Crystal record: P3AsS6 (P21/m)

This crystal was modelled from Sb3AsS6 (P21/m) by replacing Sb by P.

Method
The geometry is from rev-vdW-DF2 (VASP, 450 eV cutoff) under symmetry constraints. Single-point runs followed with the hybrid HSE06+D3(BJ) (VASP) and r2SCAN+D3(BJ) (VASP).

Computing times, on virtual CPUs of a shared Intel Xeon server
Method | k-points | One run
rev-vdW-DF2 (VASP) | 3×8×3 | 3.3 min on 8 CPUs
r2SCAN+D3(BJ) (VASP) | 3×8×3 | 5.8 min on 4 CPUs
HSE06+D3(BJ) (VASP) | 2×5×2 | 25 min on 16 CPUs
One run is the wall time to compute the 20-atom cell from scratch, at fixed geometry with those k-points, plus any analysis of its bands, orbitals and charges, which differs between methods.

A machine-learned potential finds that this structure, once disturbed, distorts and gains at least 27 meV per atom. The formation energy's elemental references include orthorhombic P and the S8 molecule.

Structure
The crystal is monoclinic, P21/m (No. 11), with a = 10.603 Å, b = 3.460 Å, c = 11.624 Å, β = 104.5°. Its sites are S 2e (0.0633, 3/4, 0.4021), 2e (0.8845, 1/4, 0.0480), 2e (0.7692, 1/4, 0.3000), 2e (0.4880, 3/4, 0.1348), 2e (0.3589, 1/4, 0.5061), 2e (0.2403, 1/4, 0.2010); As 2e (0.3454, 1/4, 0.0424); P 2e (0.0877, 3/4, 0.1241), 2e (0.5959, 1/4, 0.3632), 2e (0.1307, 1/4, 0.5502).

Properties
Property | Method and value
Band gap (eV) | rev-vdW-DF2 gives 0.33, HSE06+D3(BJ) gives 0.82, r2SCAN+D3(BJ) gives 0.43
Formation energy (eV/atom) | rev-vdW-DF2 gives −0.146
Volume per atom (Å³) | rev-vdW-DF2 gives 20.64
Harmonic-mean electron mass (m_e) | rev-vdW-DF2 gives 0.302, r2SCAN+D3(BJ) gives 0.304
Harmonic-mean hole mass (m_e) | rev-vdW-DF2 gives 0.46, r2SCAN+D3(BJ) gives 0.47

In rev-vdW-DF2 the gap is indirect; the valence edge is mainly S p and P s; the conduction edge is mainly P p and S p.